Relaxed structures: Zn2InPN4

In Zn2InPN4, one Zn atom in 8 was replaced by Fe or Hg. All runs used one cell of 32 atoms, in which the atoms and the lattice relaxed.

Zn2InPN4 (Pmn21), relaxed in HSE06:
{"group": "Pmn2_1", "cell": {"a": 6.378, "b": 5.531, "c": 5.223}, "sites": [["In", "2a", 0, 0.6506, 0.4982], ["N", "2a", 0, 0.3061, 0.3162], ["N", "2a", 0, 0.6074, 0.9083], ["N", "4b", 0.2101, 0.1792, 0.8879], ["P", "2a", 0, 0.3201, 0.0011], ["Zn", "4b", 0.2477, 0.831, 0.9994]]}

Zn2InPN4 (Pmn21), relaxed in r2SCAN+rVV10:
{"group": "Pmn2_1", "cell": {"a": 6.376, "b": 5.496, "c": 5.214}, "sites": [["In", "2a", 0, 0.6531, 0.4985], ["N", "2a", 0, 0.3039, 0.317], ["N", "2a", 0, 0.6094, 0.91], ["N", "4b", 0.2097, 0.1775, 0.886], ["P", "2a", 0, 0.3193, 0.0012], ["Zn", "4b", 0.2477, 0.8305, 0.9999]]}

Fe substituting for Zn in Zn2InPN4 (Pmn21), 1 in 8, spin-polarized, relaxed in HSE06:
32
Lattice="0.0036 5.5486 5.2243 -0.002 -5.5548 5.2307 6.3678 0.0063 -5.2265" pbc="T T T"
In 6.363 -1.939 -2.596
Zn 4.762 0.94 -2.613
N 4.519 -0.987 -2.028
Fe 1.552 -0.922 0.023
Zn 4.773 -0.938 0.003
In 3.2 1.953 0.009
N 6.357 -2.17 0.478
N 5.033 -4.552 0.588
N 1.349 1.025 0.58
N 5.031 0.983 0.586
N 3.178 -1.712 0.974
In 6.367 -1.946 2.624
P 3.186 -1.782 2.618
Zn 1.612 0.936 2.615
Zn 4.763 0.934 2.617
P 3.185 3.78 2.601
N 3.184 -3.371 3.1
N 3.186 2.188 3.087
N 1.844 -0.995 3.199
N 4.524 -0.995 3.206
N 1.842 4.558 3.183
N 0.001 1.693 3.572
N 6.369 1.704 3.574
P -0.001 -3.765 5.223
Zn 1.578 -0.944 5.234
Zn 4.806 -0.934 5.236
P 0.002 1.757 5.22
In 3.187 1.941 5.23
N 0.007 3.342 5.711
N 1.346 0.982 5.809
N 3.195 -1.698 6.185
Zn 1.609 0.935 7.84

Fe substituting for Zn in Zn2InPN4 (Pmn21), 1 in 8, spin-polarized, relaxed in PBEsol:
32
Lattice="0.0054 5.5083 5.2241 -0.0009 -5.5112 5.2272 6.3594 0.005 -5.2229" pbc="T T T"
Zn 4.756 0.938 -2.617
N 4.519 -0.966 -2.012
P 6.354 -3.738 -0.005
Fe 1.557 -0.918 0.009
Zn 4.762 -0.936 -0.002
In 3.192 1.92 0.005
N 6.35 -2.14 0.476
N 5.017 -4.529 0.6
N 1.343 0.981 0.587
N 5.027 0.964 0.602
N 3.152 -1.667 0.965
In 0.002 -1.911 2.616
P 3.18 -1.759 2.623
Zn 1.611 0.931 2.604
Zn 4.761 0.936 2.613
P 3.187 3.755 2.606
N 3.18 -3.36 3.087
N 3.183 2.153 3.079
N 1.842 -0.969 3.223
N 4.521 -0.971 3.218
N 1.844 4.536 3.217
N 0.004 1.664 3.562
N 6.362 1.684 3.566
Zn 1.579 -0.945 5.233
Zn 4.811 -0.928 5.23
P 0.008 1.737 5.217
In 3.176 1.926 5.225
N 0.027 3.341 5.691
N 1.348 0.959 5.825
N 3.197 -1.67 6.179
In 0.004 -1.921 7.85
Zn 1.607 0.933 7.838

Fe substituting for Zn in Zn2InPN4 (Pmn21), 1 in 8, spin-polarized, relaxed in r2SCAN:
32
Lattice="0.0052 5.5305 5.2272 -0.0018 -5.5371 5.2341 6.3749 0.0074 -5.2286" pbc="T T T"
In 6.372 -1.921 -2.6
Zn 4.767 0.939 -2.617
N 4.522 -0.976 -2.021
P 6.373 -3.749 -0.004
Fe 1.553 -0.916 0.022
Zn 4.775 -0.937 0.001
In 3.205 1.937 0.008
N 6.364 -2.155 0.472
N 5.04 -4.543 0.596
N 1.347 1.011 0.586
N 5.042 0.972 0.596
N 3.174 -1.691 0.974
P 3.19 -1.771 2.622
Zn 1.616 0.933 2.612
Zn 4.77 0.934 2.618
P 3.191 3.773 2.603
N 3.188 -3.367 3.094
N 3.19 2.173 3.08
N 1.85 -0.983 3.214
N 4.527 -0.983 3.217
N 1.848 4.551 3.196
N 0.002 1.674 3.571
N 6.377 1.69 3.574
Zn 1.581 -0.945 5.237
Zn 4.819 -0.932 5.238
P 0.005 1.743 5.221
In 3.189 1.929 5.232
N 0.014 3.337 5.703
N 1.346 0.969 5.821
N 3.203 -1.681 6.187
Zn 1.612 0.933 7.844
In 0.002 -1.937 7.857

Fe substituting for Zn in Zn2InPN4 (Pmn21), 1 in 8, spin-polarized, relaxed in r2SCAN+rVV10:
32
Lattice="0.0054 5.5135 5.2153 -0.0022 -5.5201 5.2223 6.3612 0.0077 -5.2168" pbc="T T T"
In 6.358 -1.911 -2.595
Zn 4.757 0.937 -2.612
N 4.513 -0.971 -2.014
P 6.358 -3.737 -0.005
Fe 1.547 -0.912 0.021
Zn 4.764 -0.935 0
In 3.199 1.928 0.007
N 6.349 -2.145 0.47
N 5.028 -4.53 0.597
N 1.345 1.007 0.587
N 5.031 0.967 0.597
N 3.166 -1.684 0.97
P 3.182 -1.765 2.616
Zn 1.613 0.931 2.606
Zn 4.76 0.932 2.611
P 3.184 3.762 2.597
N 3.181 -3.36 3.086
N 3.184 2.164 3.072
N 1.845 -0.979 3.209
N 4.518 -0.979 3.212
N 1.844 4.538 3.192
N 0.003 1.667 3.561
N 6.364 1.684 3.564
Zn 1.577 -0.943 5.225
Zn 4.809 -0.929 5.226
P 0.005 1.737 5.21
In 3.182 1.921 5.219
N 0.014 3.329 5.69
N 1.344 0.965 5.81
N 3.196 -1.674 6.171
In 0.001 -1.928 7.839
Zn 1.609 0.93 7.826

Hg substituting for Zn in Zn2InPN4 (Pmn21), 1 in 8, relaxed in HSE06:
32
Lattice="-0.0084 5.5981 5.2762 0.0014 -5.5881 5.2657 6.3971 -0.0107 -5.2753" pbc="T T T"
In 6.391 -1.976 -2.59
Zn 4.777 0.935 -2.635
N 4.528 -1.002 -2.065
N 6.379 1.715 -1.65
P 6.39 -3.768 -0.007
Zn 4.798 -0.953 -0.022
Hg 1.557 -0.904 -0.036
P 6.366 1.753 0.006
In 3.23 1.971 0.02
N 6.37 -2.17 0.44
N 5.067 -4.586 0.588
N 5.038 0.941 0.593
N 6.265 3.299 0.566
N 1.348 1.171 0.674
N 3.311 -1.807 1.026
In 6.362 -1.988 2.592
Zn 4.789 0.927 2.642
P 3.202 3.8 2.582
P 3.22 -1.813 2.659
Zn 1.614 0.96 2.687
N 1.825 4.595 3.041
N 3.209 2.216 3.113
N 3.2 -3.404 3.153
N 1.867 -1.007 3.215
N 4.553 -1.009 3.25
Zn 1.591 -0.942 5.277
Zn 4.818 -0.928 5.271
In 3.199 1.946 5.265
N 1.338 1.006 5.843
N 3.22 -1.711 6.204
Zn 1.609 0.978 7.879
N 0.003 1.713 8.896

Hg substituting for Zn in Zn2InPN4 (Pmn21), 1 in 8, relaxed in PBEsol:
32
Lattice="-0.0081 5.5635 5.2769 0.0002 -5.5548 5.2677 6.3939 -0.0091 -5.2772" pbc="T T T"
In 6.389 -1.949 -2.591
Zn 4.775 0.936 -2.643
N 4.527 -0.979 -2.054
N 6.375 1.693 -1.657
P 6.386 -3.748 -0.007
Zn 4.793 -0.951 -0.031
Hg 1.559 -0.909 -0.046
P 6.36 1.737 0.007
In 3.228 1.945 0.017
N 6.367 -2.139 0.431
N 5.062 -4.572 0.601
N 5.033 0.918 0.608
N 6.249 3.291 0.565
N 1.349 1.159 0.694
N 3.32 -1.791 1.023
In 6.355 -1.966 2.586
Zn 4.788 0.926 2.639
P 3.202 3.781 2.578
P 3.219 -1.798 2.662
Zn 1.613 0.959 2.688
N 1.822 4.584 3.039
N 3.198 -3.4 3.149
N 3.209 2.187 3.105
N 1.865 -0.984 3.23
N 4.552 -0.986 3.265
Zn 1.59 -0.94 5.272
Zn 4.815 -0.924 5.266
In 3.195 1.92 5.26
N 1.337 0.985 5.858
N 3.217 -1.688 6.196
Zn 1.607 0.981 7.876
N 0.003 1.689 8.891

Hg substituting for Zn in Zn2InPN4 (Pmn21), 1 in 8, relaxed in r2SCAN:
32
Lattice="-0.0091 5.5842 5.2828 0.0008 -5.5739 5.2719 6.4098 -0.0109 -5.2824" pbc="T T T"
In 6.405 -1.961 -2.591
Zn 4.786 0.935 -2.642
N 4.532 -0.991 -2.062
N 6.39 1.7 -1.652
P 6.402 -3.759 -0.009
Zn 4.804 -0.953 -0.029
Hg 1.559 -0.903 -0.043
P 6.375 1.741 0.007
In 3.238 1.955 0.021
N 6.38 -2.154 0.427
N 5.08 -4.581 0.596
N 5.05 0.925 0.603
N 6.264 3.29 0.566
N 1.347 1.177 0.692
N 3.329 -1.801 1.03
In 6.371 -1.977 2.589
Zn 4.799 0.925 2.644
P 3.209 3.794 2.578
P 3.228 -1.806 2.664
Zn 1.617 0.96 2.693
N 1.829 4.591 3.033
N 3.216 2.204 3.106
N 3.206 -3.403 3.152
N 1.875 -0.996 3.226
N 4.56 -0.999 3.264
Zn 1.595 -0.94 5.28
Zn 4.829 -0.926 5.275
In 3.203 1.931 5.268
N 1.336 0.996 5.858
N 3.227 -1.696 6.205
Zn 1.612 0.981 7.886
N 0.003 1.698 8.906

Hg substituting for Zn in Zn2InPN4 (Pmn21), 1 in 8, relaxed in r2SCAN+rVV10:
32
Lattice="-0.009 5.5661 5.2709 0.0004 -5.5554 5.2596 6.3948 -0.0108 -5.2705" pbc="T T T"
In 6.39 -1.951 -2.584
Zn 4.774 0.933 -2.637
N 4.522 -0.985 -2.056
N 6.375 1.694 -1.65
P 6.387 -3.747 -0.009
Zn 4.791 -0.95 -0.031
Hg 1.556 -0.901 -0.045
P 6.36 1.735 0.007
In 3.23 1.945 0.021
N 6.365 -2.143 0.423
N 5.067 -4.567 0.597
N 5.037 0.92 0.604
N 6.248 3.283 0.566
N 1.345 1.173 0.694
N 3.321 -1.794 1.026
In 6.354 -1.968 2.581
Zn 4.788 0.923 2.638
P 3.201 3.782 2.572
P 3.22 -1.799 2.658
Zn 1.614 0.957 2.688
N 1.823 4.578 3.026
N 3.198 -3.395 3.145
N 3.209 2.194 3.099
N 1.869 -0.99 3.221
N 4.549 -0.993 3.259
Zn 1.59 -0.937 5.267
Zn 4.819 -0.922 5.262
In 3.196 1.921 5.255
N 1.334 0.991 5.846
N 3.219 -1.689 6.188
Zn 1.608 0.979 7.867
N 0.004 1.69 8.884
